Relaxed structures: Ge3C2

The amount of In in Ge3C2 was varied, by putting it in place of one Ge atom (site 1 of 4) in cells of 50, 20 and 10 atoms. In each cell the atoms and the lattice relaxed.

Ge3C2 (I-4m2), relaxed in r2SCAN+SOC:
{"group": "I-4m2", "cell": {"a": 3.371, "c": 24.121}, "sites": [["C", "4e", 0, 0, 0.2041], ["C", "4e", 0, 0, 0.3876], ["Ge", "2a", 0, 0, 0], ["Ge", "2c", 0, 0.5, 0.25], ["Ge", "4f", 0, 0.5, 0.0661], ["Ge", "4f", 0, 0.5, 0.6582]]}

Ge3C2 (I-4m2), relaxed in HISS:
{"group": "I-4m2", "cell": {"a": 3.347, "c": 23.904}, "sites": [["C", "4e", 0, 0, 0.204], ["C", "4e", 0, 0, 0.3876], ["Ge", "2a", 0, 0, 0], ["Ge", "2c", 0, 0.5, 0.25], ["Ge", "4f", 0, 0.5, 0.066], ["Ge", "4f", 0, 0.5, 0.6581]]}

Ge3C2 (I-4m2), relaxed in HSE06:
{"group": "I-4m2", "cell": {"a": 3.369, "c": 24.061}, "sites": [["C", "4e", 0, 0, 0.2041], ["C", "4e", 0, 0, 0.3875], ["Ge", "2a", 0, 0, 0], ["Ge", "2c", 0, 0.5, 0.25], ["Ge", "4f", 0, 0.5, 0.0662], ["Ge", "4f", 0, 0.5, 0.6582]]}

In substituting for Ge (site 1 of 4) in Ge3C2 (I-4m2), 3.33% In, relaxed in r2SCAN:
{"group": "I-4", "cell": {"a": 7.54, "c": 24.371}, "sites": [["C", "4e", 0, 0, 0.1107], ["C", "4e", 0, 0, 0.2959], ["C", "8g", 0.0965, 0.3002, 0.6115], ["C", "8g", 0.0991, 0.3011, 0.3872], ["C", "8g", 0.1035, 0.3014, 0.796], ["C", "8g", 0.109, 0.282, 0.2002], ["Ge", "2b", 0, 0, 0.5], ["Ge", "4f", 0, 0.5, 0.0671], ["Ge", "4f", 0, 0.5, 0.6585], ["Ge", "8g", 0.0961, 0.7995, 0.7507], ["Ge", "8g", 0.0976, 0.8023, 0.158], ["Ge", "8g", 0.1001, 0.3004, 0.0001], ["Ge", "8g", 0.101, 0.7989, 0.9336], ["Ge", "8g", 0.1029, 0.8003, 0.5667], ["Ge", "8g", 0.1036, 0.8013, 0.3417], ["In", "2c", 0, 0.5, 0.25]]}

In substituting for Ge (site 1 of 4) in Ge3C2 (I-4m2), 3.33% In, relaxed in PBEsol:
{"group": "I-4", "cell": {"a": 7.503, "c": 24.5}, "sites": [["C", "4e", 0, 0, 0.1112], ["C", "4e", 0, 0, 0.2957], ["C", "8g", 0.0964, 0.3001, 0.612], ["C", "8g", 0.0992, 0.301, 0.3867], ["C", "8g", 0.1035, 0.3015, 0.7958], ["C", "8g", 0.1088, 0.2823, 0.2004], ["Ge", "2b", 0, 0, 0.5], ["Ge", "4f", 0, 0.5, 0.0682], ["Ge", "4f", 0, 0.5, 0.6588], ["Ge", "8g", 0.096, 0.7995, 0.7506], ["Ge", "8g", 0.098, 0.8024, 0.1584], ["Ge", "8g", 0.0996, 0.3005, 0.0001], ["Ge", "8g", 0.1015, 0.7989, 0.9325], ["Ge", "8g", 0.1032, 0.8002, 0.5677], ["Ge", "8g", 0.1034, 0.8015, 0.3414], ["In", "2c", 0, 0.5, 0.25]]}

In substituting for Ge (site 1 of 4) in Ge3C2 (I-4m2), 3.33% In, relaxed in r2SCAN+SOC:
{"group": "I-4", "cell": {"a": 7.539, "c": 24.371}, "sites": [["C", "4e", 0, 0, 0.1107], ["C", "4e", 0, 0, 0.2958], ["C", "8g", 0.0965, 0.3002, 0.6115], ["C", "8g", 0.0991, 0.301, 0.3872], ["C", "8g", 0.1035, 0.3014, 0.796], ["C", "8g", 0.109, 0.282, 0.2002], ["Ge", "2b", 0, 0, 0.5], ["Ge", "4f", 0, 0.5, 0.0671], ["Ge", "4f", 0, 0.5, 0.6585], ["Ge", "8g", 0.0961, 0.7995, 0.7507], ["Ge", "8g", 0.0976, 0.8023, 0.158], ["Ge", "8g", 0.1, 0.3004, 0.0001], ["Ge", "8g", 0.1012, 0.799, 0.9336], ["Ge", "8g", 0.1029, 0.8003, 0.5667], ["Ge", "8g", 0.1036, 0.8014, 0.3417], ["In", "2c", 0, 0.5, 0.25]]}

In substituting for Ge (site 1 of 4) in Ge3C2 (I-4m2), 3.33% In, relaxed in HSE06:
{"group": "I-4", "cell": {"a": 7.524, "c": 24.371}, "sites": [["C", "4f", 0, 0.5, 0.1391], ["C", "4f", 0, 0.5, 0.5458], ["C", "8g", 0.0965, 0.8002, 0.8618], ["C", "8g", 0.0992, 0.8009, 0.637], ["C", "8g", 0.1035, 0.8015, 0.0459], ["C", "8g", 0.1089, 0.7822, 0.4503], ["Ge", "2d", 0, 0.5, 0.75], ["Ge", "4e", 0, 0, 0.0913], ["Ge", "4e", 0, 0, 0.3176], ["Ge", "8g", 0.0961, 0.2995, 0.0007], ["Ge", "8g", 0.0978, 0.3023, 0.4082], ["Ge", "8g", 0.0998, 0.8005, 0.2501], ["Ge", "8g", 0.1013, 0.299, 0.1831], ["Ge", "8g", 0.103, 0.3003, 0.8171], ["Ge", "8g", 0.1035, 0.3014, 0.5915], ["In", "2b", 0, 0, 0.5]]}

In substituting for Ge (site 1 of 4) in Ge3C2 (I-4m2), 8.33% In, relaxed in r2SCAN:
{"group": "C222", "cell": {"a": 4.763, "b": 24.824, "c": 4.764}, "sites": [["C", "8l", 0.2319, 0.45, 0.7318], ["C", "8l", 0.2456, 0.1388, 0.2442], ["Ge", "2c", 0, 0.5, 0.5], ["Ge", "4g", 0, 0.1832, 0], ["Ge", "4g", 0, 0.4084, 0], ["Ge", "4h", 0, 0.0916, 0.5], ["Ge", "4h", 0, 0.3191, 0.5], ["Ge", "4k", 0.25, 0.25, 0.744], ["In", "2a", 0, 0, 0]]}

In substituting for Ge (site 1 of 4) in Ge3C2 (I-4m2), 8.33% In, relaxed in PBEsol:
{"group": "C222", "cell": {"a": 4.748, "b": 24.86, "c": 4.751}, "sites": [["C", "8l", 0.2322, 0.4503, 0.732], ["C", "8l", 0.2455, 0.1384, 0.2438], ["Ge", "2c", 0, 0.5, 0.5], ["Ge", "4g", 0, 0.1829, 0], ["Ge", "4g", 0, 0.4087, 0], ["Ge", "4h", 0, 0.0914, 0.5], ["Ge", "4h", 0, 0.3199, 0.5], ["Ge", "4k", 0.25, 0.25, 0.7425], ["In", "2a", 0, 0, 0]]}

In substituting for Ge (site 1 of 4) in Ge3C2 (I-4m2), 8.33% In, relaxed in r2SCAN+SOC:
{"group": "C222", "cell": {"a": 4.763, "b": 24.821, "c": 4.764}, "sites": [["C", "8l", 0.2319, 0.0499, 0.7682], ["C", "8l", 0.2456, 0.3612, 0.2558], ["Ge", "2a", 0, 0, 0], ["Ge", "4g", 0, 0.1809, 0], ["Ge", "4g", 0, 0.4084, 0], ["Ge", "4h", 0, 0.0916, 0.5], ["Ge", "4h", 0, 0.3168, 0.5], ["Ge", "4k", 0.25, 0.25, 0.7559], ["In", "2c", 0, 0.5, 0.5]]}

In substituting for Ge (site 1 of 4) in Ge3C2 (I-4m2), 8.33% In, relaxed in HSE06:
{"group": "C222", "cell": {"a": 4.751, "b": 24.832, "c": 4.753}, "sites": [["C", "8l", 0.2321, 0.4501, 0.7319], ["C", "8l", 0.2457, 0.1386, 0.2443], ["Ge", "2c", 0, 0.5, 0.5], ["Ge", "4g", 0, 0.1828, 0], ["Ge", "4g", 0, 0.4086, 0], ["Ge", "4h", 0, 0.0915, 0.5], ["Ge", "4h", 0, 0.3197, 0.5], ["Ge", "4k", 0.25, 0.25, 0.7434], ["In", "2a", 0, 0, 0]]}

In substituting for Ge (site 1 of 4) in Ge3C2 (I-4m2), 16.7% In, relaxed in r2SCAN:
10
Lattice="3.3678 0 0 0 3.3678 0 1.6839 -1.6839 12.834" pbc="T T T"
Ge 0 0 0
Ge 1.684 0 1.7
C 1.684 1.684 2.757
Ge 3.368 1.684 3.956
C 3.368 0 4.961
In 1.684 0 6.417
C 1.684 1.684 7.874
Ge 3.368 1.684 8.878
C 3.368 0 10.077
Ge 1.684 0 11.134

In substituting for Ge (site 1 of 4) in Ge3C2 (I-4m2), 16.7% In, relaxed in PBEsol:
10
Lattice="3.358 0 0 0 3.358 0 1.679 -1.679 12.8354" pbc="T T T"
Ge 0 0 0
Ge 1.679 0 1.715
C 1.679 1.679 2.77
Ge 3.358 1.679 3.966
C 3.358 0 4.972
In 1.679 0 6.418
C 1.679 1.679 7.863
Ge 3.358 1.679 8.869
C 3.358 0 10.065
Ge 1.679 0 11.12

In substituting for Ge (site 1 of 4) in Ge3C2 (I-4m2), 16.7% In, relaxed in r2SCAN+SOC:
10
Lattice="3.3676 0 0 0 3.3676 0 1.6838 -1.6838 12.8318" pbc="T T T"
Ge 0 0 0
Ge 1.684 0 1.699
C 1.684 1.684 2.757
Ge 3.368 1.684 3.955
C 3.368 0 4.96
In 1.684 0 6.416
C 1.684 1.684 7.872
Ge 3.368 1.684 8.876
C 3.368 0 10.075
Ge 1.684 0 11.132

In substituting for Ge (site 1 of 4) in Ge3C2 (I-4m2), 16.7% In, relaxed in HISS:
10
Lattice="3.3373 0 0 0 3.3373 0 1.6687 -1.6687 12.7558" pbc="T T T"
Ge 0 0 0
Ge 1.669 0 1.71
C 1.669 1.669 2.743
Ge 3.337 1.669 3.945
C 3.337 0 4.935
In 1.669 0 6.378
C 1.669 1.669 7.821
Ge 3.337 1.669 8.811
C 3.337 0 10.012
Ge 1.669 0 11.046

In substituting for Ge (site 1 of 4) in Ge3C2 (I-4m2), 16.7% In, relaxed in HSE06:
10
Lattice="3.3587 0 0 0 3.3587 0 1.6794 -1.6794 12.8459" pbc="T T T"
Ge 0 0 0
Ge 1.679 0 1.723
C 1.679 1.679 2.767
Ge 3.359 1.679 3.973
C 3.359 0 4.971
In 1.679 0 6.423
C 1.679 1.679 7.875
Ge 3.359 1.679 8.873
C 3.359 0 10.079
Ge 1.679 0 11.123
